Relaxed structures: Li2BaNb2O7

In Li2BaNb2O7, every Li atom was replaced by Na, Cu or Ag. Each began in the structure of Li2BaNb2O7, and the atoms and the lattice relaxed within its symmetry.

Li2BaNb2O7 (I4/mmm), relaxed in LDA (SIESTA):
{"group": "I4/mmm", "cell": {"a": 3.974, "c": 17.575}, "sites": [["Ba", "2a", 0, 0, 0], ["Li", "4d", 0, 0.5, 0.25], ["Nb", "4e", 0, 0, 0.3796], ["O", "2b", 0, 0, 0.5], ["O", "4e", 0, 0, 0.2741], ["O", "8g", 0, 0.5, 0.112]]}

Na2BaNb2O7 (I4/mmm), unstable to distortion according to a learned potential, relaxed in PBEsol (VASP):
{"group": "I4/mmm", "cell": {"a": 4.03, "c": 19.681}, "sites": [["Ba", "2a", 0, 0, 0], ["Na", "4d", 0, 0.5, 0.25], ["Nb", "4e", 0, 0, 0.3928], ["O", "2b", 0, 0, 0.5], ["O", "4e", 0, 0, 0.2984], ["O", "8g", 0, 0.5, 0.0996]]}

Na2BaNb2O7 (I4/mmm), unstable to distortion according to a learned potential, relaxed in LDA (SIESTA):
{"group": "I4/mmm", "cell": {"a": 4.014, "c": 19.371}, "sites": [["Ba", "2a", 0, 0, 0], ["Na", "4d", 0, 0.5, 0.25], ["Nb", "4e", 0, 0, 0.3919], ["O", "2b", 0, 0, 0.5], ["O", "4e", 0, 0, 0.296], ["O", "8g", 0, 0.5, 0.1005]]}

Cu2BaNb2O7 (I4/mmm), unstable to distortion according to a learned potential, relaxed in PBEsol (VASP):
{"group": "I4/mmm", "cell": {"a": 3.954, "c": 19.438}, "sites": [["Ba", "2a", 0, 0, 0], ["Cu", "4d", 0, 0.5, 0.25], ["Nb", "4e", 0, 0, 0.391], ["O", "2b", 0, 0, 0.5], ["O", "4e", 0, 0, 0.2909], ["O", "8g", 0, 0.5, 0.1006]]}

Cu2BaNb2O7 (I4/mmm), unstable to distortion according to a learned potential, relaxed in LDA (SIESTA):
{"group": "I4/mmm", "cell": {"a": 3.944, "c": 19.093}, "sites": [["Ba", "2a", 0, 0, 0], ["Cu", "4d", 0, 0.5, 0.25], ["Nb", "4e", 0, 0, 0.3899], ["O", "2b", 0, 0, 0.5], ["O", "4e", 0, 0, 0.2881], ["O", "8g", 0, 0.5, 0.1013]]}

Ag2BaNb2O7 (I4/mmm), relaxed in PBEsol (VASP):
{"group": "I4/mmm", "cell": {"a": 3.981, "c": 21.154}, "sites": [["Ag", "4d", 0, 0.5, 0.25], ["Ba", "2a", 0, 0, 0], ["Nb", "4e", 0, 0, 0.4], ["O", "2b", 0, 0, 0.5], ["O", "4e", 0, 0, 0.3103], ["O", "8g", 0, 0.5, 0.0924]]}

Ag2BaNb2O7 (I4/mmm), relaxed in LDA (SIESTA):
{"group": "I4/mmm", "cell": {"a": 3.969, "c": 20.903}, "sites": [["Ag", "4d", 0, 0.5, 0.25], ["Ba", "2a", 0, 0, 0], ["Nb", "4e", 0, 0, 0.3996], ["O", "2b", 0, 0, 0.5], ["O", "4e", 0, 0, 0.3087], ["O", "8g", 0, 0.5, 0.0928]]}
